Relaxed structures from a DFT study of interstitial H in TiO2 (P42/mnm)

They can include metastable forms and reference structures, such as a clean host or a free molecule. Learned potentials proposed many of the starting structures, and made any amorphous part.

A periodic cell (HO52Ti26, charge -1), relaxed in DD-RSH-CAM:
79
Lattice="9.1927 0 -2.9531 0 4.5963 -8.8593 4.5963 9.1927 0" pbc="T T T"
Ti 9.166 4.607 -11.8
O 8.247 5.467 -10.303
Ti 6.872 6.914 -10.342
O 10.081 8.311 -10.336
O 8.302 10.103 -10.325
Ti 11.464 11.514 -10.34
O 10.073 12.9 -10.322
Ti 4.454 4.746 -8.863
H 3.185 5.964 -8.858
O 10.606 5.993 -8.884
O 7.78 7.773 -8.87
O 3.119 7.963 -8.867
Ti 9.23 9.145 -8.884
O 6.02 10.616 -8.858
O 10.617 10.585 -8.86
O 12.382 12.383 -8.868
O 7.745 12.484 -8.859
Ti 9.185 4.617 -8.847
O 5.916 6.034 -8.848
O 1.2 6.092 -8.849
Ti 4.6 9.211 -8.838
O 0.886 3.717 -7.388
O 5.486 3.699 -7.404
O 8.293 5.498 -7.39
Ti 2.399 6.792 -7.443
Ti 6.905 6.887 -7.361
O 5.482 8.303 -7.379
O 10.079 8.288 -7.405
O 3.724 10.126 -7.372
O 8.302 10.107 -7.406
O 12.902 10.096 -7.377
Ti 6.891 11.506 -7.357
Ti 11.488 11.505 -7.404
O 3.741 5.477 -7.134
O 3.205 3.173 -5.885
O 7.772 3.206 -5.907
Ti 4.705 4.472 -5.885
Ti 9.223 4.564 -5.887
O 6.034 5.972 -5.9
O 10.603 5.994 -5.918
O 3.188 7.797 -5.926
O 7.773 7.797 -5.918
Ti 4.569 9.201 -5.905
Ti 9.167 9.24 -5.939
O 6.008 10.606 -5.913
O 10.589 10.614 -5.918
Ti 2.314 6.872 -4.476
Ti 11.51 6.887 -4.466
O 10.098 8.288 -4.508
O 8.297 10.078 -4.466
O 12.862 10.076 -4.452
Ti 2.31 2.264 -4.391
Ti 6.933 2.26 -4.429
O 0.887 3.695 -4.438
O 5.501 3.69 -4.358
O 10.07 3.713 -4.433
O 3.712 5.489 -4.39
O 8.294 5.487 -4.435
Ti 6.912 6.865 -4.424
O 5.493 8.303 -4.436
O 6.025 1.383 -2.967
Ti 9.237 4.577 -2.955
O 10.578 6.019 -2.965
O 3.182 7.793 -2.977
O 7.817 7.76 -2.974
O 12.351 7.803 -2.956
Ti 9.297 9.086 -2.99
Ti 4.62 9.169 -2.959
O 1.397 1.406 -2.929
O 3.166 3.209 -2.934
O 7.782 3.187 -2.94
Ti 4.548 4.612 -2.948
O 6.002 6.022 -2.932
O 3.727 0.88 -1.729
O 5.473 3.705 -1.455
O 3.718 5.537 -1.473
Ti 6.925 6.872 -1.473
O 5.48 8.32 -1.469
Ti 2.395 2.202 -1.423

A periodic cell (HO52Ti26, atomic moments summing to 0.9 μB), relaxed in DD-RSH-CAM:
79
Lattice="9.1927 0 -2.9531 0 4.5963 -8.8593 4.5963 9.1927 0" pbc="T T T"
O 8.279 5.495 -10.348
Ti 6.873 6.949 -10.347
O 10.078 8.279 -10.349
O 8.302 10.103 -10.309
Ti 11.449 11.426 -10.314
O 10.064 12.891 -10.332
O 10.583 5.97 -8.95
Ti 9.239 4.609 -8.876
H 2.103 5.09 -8.88
O 1.493 5.845 -8.87
O 3.195 7.798 -8.863
O 7.793 7.791 -8.865
Ti 4.577 9.193 -8.858
O 6.008 10.609 -8.858
O 12.367 12.38 -8.86
O 7.737 12.462 -8.853
Ti 4.699 4.621 -8.845
O 6.025 6.001 -8.847
Ti 9.149 9.208 -8.828
O 10.609 10.571 -8.841
O 5.495 3.7 -7.373
O 3.724 5.506 -7.391
O 8.314 5.503 -7.365
Ti 6.921 6.899 -7.36
Ti 11.473 6.904 -7.357
O 5.513 8.316 -7.382
O 10.055 8.313 -7.365
O 3.711 10.096 -7.393
O 8.297 10.108 -7.384
O 12.911 10.1 -7.364
Ti 6.873 11.519 -7.405
Ti 11.556 11.499 -7.385
O 5.452 12.874 -7.383
Ti 2.326 6.984 -7.274
O 3.231 7.846 -5.952
O 3.184 3.213 -5.908
O 7.777 3.196 -5.891
Ti 4.553 4.596 -5.923
Ti 9.181 4.603 -5.908
O 6.011 6.013 -5.913
O 7.781 7.802 -5.885
Ti 4.632 9.189 -5.904
Ti 9.229 9.217 -5.891
O 6.011 10.603 -5.91
O 10.595 10.6 -5.898
O 10.559 5.942 -5.809
Ti 11.445 6.892 -4.48
O 8.289 0.921 -4.406
Ti 2.278 2.27 -4.445
Ti 6.834 2.334 -4.423
O 0.88 3.705 -4.436
O 5.485 3.717 -4.424
O 10.065 3.665 -4.383
O 3.723 5.498 -4.423
O 8.271 5.485 -4.417
Ti 6.908 6.892 -4.442
O 5.48 8.307 -4.422
O 10.062 8.311 -4.413
O 8.287 10.111 -4.425
O 3.179 3.228 -2.966
Ti 4.616 4.679 -2.959
O 1.42 1.428 -2.942
O 5.983 1.417 -2.945
O 7.757 3.212 -2.939
Ti 9.179 4.616 -2.925
O 5.996 6.018 -2.934
O 10.564 5.992 -2.924
O 7.762 7.814 -2.947
O 12.33 7.78 -2.925
Ti 13.572 9.136 -2.948
Ti 4.591 9.187 -2.93
Ti 9.151 9.211 -2.925
O 3.204 7.836 -2.842
O 3.715 0.919 -1.459
Ti 2.345 2.42 -1.542
O 5.478 3.708 -1.474
O 3.703 5.497 -1.465
Ti 6.866 6.945 -1.458
O 5.469 8.302 -1.451
